Orthorhombic V4Cr3Ru from first principles

The starting structure is a calculated one from the Alexandria database (agm005984367).

Our DFT code relaxed the cell in PBEsol, with our DFT code's soft PAW datasets, plane waves to 420 eV, Gaussian smearing of 0.1 eV. A copy was also relaxed with the hybrid HSE06 (our DFT code), the machine-learned potential SevenNet-l3i5 and r2SCAN (our DFT code).

Computing times, on virtual CPUs of a shared AMD EPYC server
Method | k-points | One run
PBEsol (our DFT code) | 12×8×4 | 38 s on 1 CPU
r2SCAN (our DFT code) | 12×8×4 | 40 s on 1 CPU
OFR2 (VASP) | 12×8×4 | not given
HSE06 (our DFT code) | 10×7×3 | 29 s on 4 CPUs
SevenNet-l3i5 | n/a | under 1 s on 1 CPU
PBEsol+DMFT (w2dynamics) | 12×8×4 | not given
One run is the wall time to compute the 8-atom cell from scratch, at fixed geometry with those k-points, plus any analysis of its bands, orbitals and charges, which differs between methods. DMFT's k-points and times are for primitive cells, which can have fewer atoms, and one run covers its bands and all the iterations of its loop.

The properties listed below are for a state with no moment on Cr. HSE06 tends to make a metal's bands too wide and its moments too large, so a GGA is often nearer to measurement. The density of states is a broadened average over interpolated bands, and can be 20% or more from the value at the Fermi level itself.

The crystal is orthorhombic (Pmmm). Its primitive cell in extended XYZ format, in Å:
8
Lattice="2.8991 0 0 0 4.1302 0 0 0 8.1722" pbc="T T T"
V 0 0 0
V 0 0 4.086
V 0 2.065 1.984
V 0 2.065 6.188
Cr 1.45 2.065 0
Cr 1.45 0 2.032
Cr 1.45 0 6.141
Ru 1.45 2.065 4.086

Property | PBEsol | HSE06 | SevenNet-l3i5 | r2SCAN
Formation energy (eV/atom) | −0.189 | 0.108 | −0.167 | −0.119
Volume per atom (Å³) | 12.23 | 12.23 | 12.76 | 12.45
Bulk modulus (GPa) | 252 | 263 | 235 | 248
Density of states within 0.4 eV of E_F (states/eV per atom) | 0.68 | 0.49 | n/a | 0.66
Shear modulus (GPa) | 104 | 80 | 60 | 98
Debye temperature from elasticity (K) | 528 | 466 | 407 | 514

It has no band gap in PBEsol, and the states at the Fermi level are mainly Cr d and V d. It has none in HSE06 either. Dynamical mean-field theory (PBEsol+DMFT in w2dynamics; U = 4.5 eV and J = 0.7 eV on Cr d; U = 4.7 eV and J = 0.62 eV on Ru d; U = 4.9 eV and J = 0.64 eV on V d) describes the paramagnet at 600 K. Such results depend on U and J. The paramagnet is a Fermi liquid. It has a mass enhancement of 1.2 and no large unscreened d moment.

At 0 K, PBEsol finds no imaginary vibration at the zone centre.